Relaxed structures: KVS2O8

In KVS2O8, one O atom in 32 (4-fold site) was replaced by N or F. All runs used one cell of 48 atoms, in which the atoms and the lattice relaxed.

KVS2O8 (R-3), spin-polarized, relaxed in r2SCAN+rVV10:
{"group": "R-3", "cell": {"a": 4.786, "c": 22.636}, "sites": [["K", "3a", 0, 0, 0], ["O", "6c", 0, 0, 0.305], ["O", "18f", 0.0252, 0.7204, 0.2187], ["S", "6c", 0, 0, 0.2411], ["V", "3b", 0, 0, 0.5]]}

N substituting for O (4-fold site) in KVS2O8 (R-3), 1 in 32, spin-polarized, relaxed in r2SCAN:
{"group": "R3", "cell": {"a": 9.556, "c": 24.329}, "sites": [["K", "3a", 0, 0, 0.496], ["K", "9b", 0.0064, 0.5023, 0.5015], ["N", "3a", 0, 0, 0.7994], ["O", "3a", 0, 0, 0.2071], ["O", "9b", 0.0077, 0.5073, 0.2034], ["O", "9b", 0.0088, 0.5025, 0.7956], ["O", "9b", 0.0115, 0.1943, 0.6173], ["O", "9b", 0.0136, 0.6955, 0.6185], ["O", "9b", 0.0177, 0.1544, 0.2878], ["O", "9b", 0.0272, 0.8483, 0.0469], ["O", "9b", 0.0273, 0.3459, 0.0481], ["O", "9b", 0.15, 0.6799, 0.0505], ["O", "9b", 0.1533, 0.1372, 0.712], ["O", "9b", 0.1809, 0.0286, 0.9488], ["S", "3a", 0, 0, 0.2666], ["S", "3a", 0, 0, 0.7398], ["S", "9b", 0.0029, 0.502, 0.2629], ["S", "9b", 0.0035, 0.5016, 0.7361], ["V", "3a", 0, 0, 0.9976], ["V", "9b", 0.168, 0.8293, 0.3351]]}

N substituting for O (4-fold site) in KVS2O8 (R-3), 1 in 32, spin-polarized, relaxed in PBEsol:
{"group": "R3", "cell": {"a": 9.558, "c": 24.732}, "sites": [["K", "3a", 0, 0, 0.5023], ["K", "9b", 0.1709, 0.3436, 0.8331], ["N", "3a", 0, 0, 0.2026], ["O", "3a", 0, 0, 0.7914], ["O", "9b", 0.0119, 0.8156, 0.6175], ["O", "9b", 0.0131, 0.3193, 0.6193], ["O", "9b", 0.0175, 0.8629, 0.289], ["O", "9b", 0.0283, 0.1788, 0.0493], ["O", "9b", 0.0284, 0.6789, 0.0473], ["O", "9b", 0.1491, 0.4719, 0.0484], ["O", "9b", 0.1557, 0.0189, 0.7117], ["O", "9b", 0.1666, 0.8286, 0.1277], ["O", "9b", 0.169, 0.3405, 0.5396], ["O", "9b", 0.1776, 0.1503, 0.9538], ["S", "3a", 0, 0, 0.2617], ["S", "3a", 0, 0, 0.7326], ["S", "9b", 0.1671, 0.832, 0.0688], ["S", "9b", 0.1678, 0.3361, 0.5985], ["V", "3a", 0, 0, 0.0017], ["V", "9b", 0.0049, 0.5037, 0.9985]]}

N substituting for O (4-fold site) in KVS2O8 (R-3), 1 in 32, spin-polarized, relaxed in r2SCAN+rVV10:
{"group": "R3", "cell": {"a": 9.513, "c": 23.365}, "sites": [["K", "3a", 0, 0, 0.5041], ["K", "9b", 0.1675, 0.337, 0.8316], ["N", "3a", 0, 0, 0.1953], ["O", "3a", 0, 0, 0.7978], ["O", "9b", 0.0106, 0.3586, 0.2835], ["O", "9b", 0.0134, 0.8186, 0.6144], ["O", "9b", 0.0142, 0.8609, 0.2863], ["O", "9b", 0.0268, 0.1812, 0.053], ["O", "9b", 0.027, 0.6803, 0.0501], ["O", "9b", 0.1526, 0.4745, 0.0512], ["O", "9b", 0.1544, 0.0157, 0.714], ["O", "9b", 0.1674, 0.8262, 0.135], ["O", "9b", 0.169, 0.3417, 0.5327], ["O", "9b", 0.1789, 0.1535, 0.9512], ["S", "3a", 0, 0, 0.2573], ["S", "3a", 0, 0, 0.736], ["S", "9b", 0.1678, 0.8314, 0.0732], ["S", "9b", 0.1682, 0.3368, 0.5946], ["V", "3a", 0, 0, 0.0026], ["V", "9b", 0.0055, 0.5042, 0.9982]]}

F substituting for O (4-fold site) in KVS2O8 (R-3), 1 in 32, spin-polarized, relaxed in r2SCAN:
{"group": "R3", "cell": {"a": 9.714, "c": 23.157}, "sites": [["F", "3a", 0, 0, 0.1982], ["K", "3a", 0, 0, 0.4975], ["K", "9b", 0.0149, 0.508, 0.4976], ["O", "3a", 0, 0, 0.8053], ["O", "9b", 0.0058, 0.5029, 0.1977], ["O", "9b", 0.0094, 0.5014, 0.8017], ["O", "9b", 0.0131, 0.3158, 0.6153], ["O", "9b", 0.0141, 0.8623, 0.2798], ["O", "9b", 0.016, 0.8198, 0.6167], ["O", "9b", 0.0283, 0.6805, 0.0525], ["O", "9b", 0.0312, 0.1803, 0.0486], ["O", "9b", 0.1495, 0.0106, 0.7213], ["O", "9b", 0.1525, 0.4673, 0.0505], ["O", "9b", 0.1825, 0.6988, 0.6142], ["S", "3a", 0, 0, 0.2667], ["S", "3a", 0, 0, 0.7425], ["S", "9b", 0.0029, 0.5007, 0.2604], ["S", "9b", 0.0036, 0.5024, 0.739], ["V", "3a", 0, 0, 0.9976], ["V", "9b", 0.1685, 0.3399, 0.3355]]}

F substituting for O (4-fold site) in KVS2O8 (R-3), 1 in 32, spin-polarized, relaxed in PBEsol:
{"group": "R3", "cell": {"a": 9.696, "c": 23.838}, "sites": [["F", "3a", 0, 0, 0.7983], ["K", "3a", 0, 0, 0.5], ["K", "9b", 0.1753, 0.3513, 0.8382], ["O", "3a", 0, 0, 0.199], ["O", "9b", 0.0113, 0.6949, 0.6159], ["O", "9b", 0.0123, 0.1515, 0.2809], ["O", "9b", 0.0164, 0.1978, 0.6186], ["O", "9b", 0.0305, 0.3526, 0.0495], ["O", "9b", 0.0319, 0.8506, 0.05], ["O", "9b", 0.1517, 0.6809, 0.0484], ["O", "9b", 0.1536, 0.1384, 0.7185], ["O", "9b", 0.1654, 0.3363, 0.5351], ["O", "9b", 0.1684, 0.3371, 0.1317], ["O", "9b", 0.1797, 0.0316, 0.9516], ["S", "3a", 0, 0, 0.2605], ["S", "3a", 0, 0, 0.731], ["S", "9b", 0.1666, 0.832, 0.5965], ["S", "9b", 0.1671, 0.3353, 0.0704], ["V", "3a", 0, 0, 0.0011], ["V", "9b", 0.0061, 0.5018, 0.9983]]}

F substituting for O (4-fold site) in KVS2O8 (R-3), 1 in 32, spin-polarized, relaxed in r2SCAN+rVV10:
{"group": "R3", "cell": {"a": 9.674, "c": 22.141}, "sites": [["F", "3a", 0, 0, 0.1923], ["K", "3a", 0, 0, 0.498], ["K", "9b", 0.0117, 0.5061, 0.4985], ["O", "3a", 0, 0, 0.811], ["O", "9b", 0.0048, 0.5026, 0.1918], ["O", "9b", 0.0094, 0.5024, 0.8075], ["O", "9b", 0.0124, 0.8607, 0.2776], ["O", "9b", 0.0136, 0.3181, 0.6132], ["O", "9b", 0.016, 0.8219, 0.6144], ["O", "9b", 0.0265, 0.681, 0.0542], ["O", "9b", 0.0289, 0.18, 0.0509], ["O", "9b", 0.1492, 0.0087, 0.7231], ["O", "9b", 0.1541, 0.4688, 0.0526], ["O", "9b", 0.1801, 0.6966, 0.6123], ["S", "3a", 0, 0, 0.2638], ["S", "3a", 0, 0, 0.7455], ["S", "9b", 0.0027, 0.5008, 0.2572], ["S", "9b", 0.0037, 0.5026, 0.742], ["V", "3a", 0, 0, 0.9975], ["V", "9b", 0.1685, 0.3399, 0.3355]]}
